Computed properties of SnGeSb4S8 (Cm)

SnGeSb4S8 was derived from SnGeSb4Te8 (Cm; itself made from GeSb2Te4 by substitution) by replacing Te by S.

Method
We optimised the atoms and lattice with plane-wave rev-vdW-DF2 in VASP, keeping the symmetry.

Computing times, on virtual CPUs of a shared server
Method | k-points | One run
rev-vdW-DF2 (VASP) | 5×3×5 | 2.7 min on 12 CPUs
One run is the wall time to compute the 14-atom cell from scratch, at fixed geometry with those k-points, plus any analysis of its bands, orbitals and charges, which differs between methods.

The formation energy's elemental references include the S8 molecule.

Structure
Monoclinic, Cm (No. 8), with a = 25.471 Å, b = 3.904 Å, c = 6.766 Å, β = 95.1°
Ge 2a (0.3483, 0, 0.780)
Sn 2a (0.8517, 0, 0.285)
Sb 2a (0.6426, 0, 0.214), 2a (0.4998, 0, 0.501), 2a (0.1420, 0, 0.713), 2a (0.9997, 0, 0.999)
S 2a (0.2987, 0, 0.449), 2a (0.1989, 0, 0.068), 2a (0.0690, 0, 0.358), 2a (0.4411, 0, 0.145), 2a (0.8002, 0, 0.918), 2a (0.6984, 0, 0.565), 2a (0.5690, 0, 0.855), 2a (0.9406, 0, 0.649)

Sn has 6 S at 2.67 to 3.21 Å; Ge has 3 S at 2.47 to 2.53 Å; Sb has 6 S at 2.66 to 2.93 Å.

Properties
Property | rev-vdW-DF2
Formation energy (eV/atom) | −0.363
Volume per atom (Å³) | 23.93

GLLB-SC in the program GPAW has no result, as it needs a gap in the underlying bands, and they have none.